Relaxed structures: Ga2SeS

Sheets with different numbers of (0001) layers were taken from layered Ga2SeS, stacked as in the bulk. Each sheet stands free in vacuum, and its atoms and in-plane lattice relaxed.

Ga2SeS (P3m1), relaxed in PBE+D3(BJ) (VASP):
{"group": "P3m1", "cell": {"a": 3.682, "c": 15.591}, "sites": [["Ga", "1a", 0, 0, 0.414], ["Ga", "1a", 0, 0, 0.5708], ["Ga", "1b", "1/3", "2/3", 0.086], ["Ga", "1b", "1/3", "2/3", 0.9291], ["S", "1a", 0, 0, 0.1529], ["S", "1c", "2/3", "1/3", 0.347], ["Se", "1a", 0, 0, 0.8509], ["Se", "1c", "2/3", "1/3", 0.6492]]}

A sheet of Ga2SeS (P3m1), 1 layer, relaxed in PBE+D3(BJ) (VASP):
4
Lattice="3.6792 0 0 -1.8396 3.1862 0 0 0 17.7302" pbc="T T F"
Se 0 2.124 6.501
Ga 0 0 7.727
Ga 0 0 10.175
S 0 2.124 11.228

A sheet of Ga2SeS (P3m1), 2 layers, relaxed in PBE+D3(BJ) (VASP):
8
Lattice="3.6804 0 0 -1.8402 3.1873 0 0 0 25.4786" pbc="T T F"
Se 0 2.125 6.504
Ga 0 0 7.729
Ga 0 0 10.176
S 0 2.125 11.223
S 0 0 14.257
Ga 1.84 1.062 15.303
Ga 1.84 1.062 17.75
Se 0 0 18.975

A sheet of Ga2SeS (P3m1), 3 layers, relaxed in PBE+D3(BJ) (VASP):
12
Lattice="3.6802 0 0 -1.8401 3.1872 0 0 0 33.3577" pbc="T T F"
Se 0 2.125 6.515
Ga 0 0 7.74
Ga 0 0 10.186
S 0 2.125 11.233
S 0 0 14.256
Ga 1.84 1.062 15.301
Ga 1.84 1.062 17.746
Se 0 0 18.967
Se 0 2.125 22.126
Ga 0 0 23.348
Ga 0 0 25.795
S 0 2.125 26.846
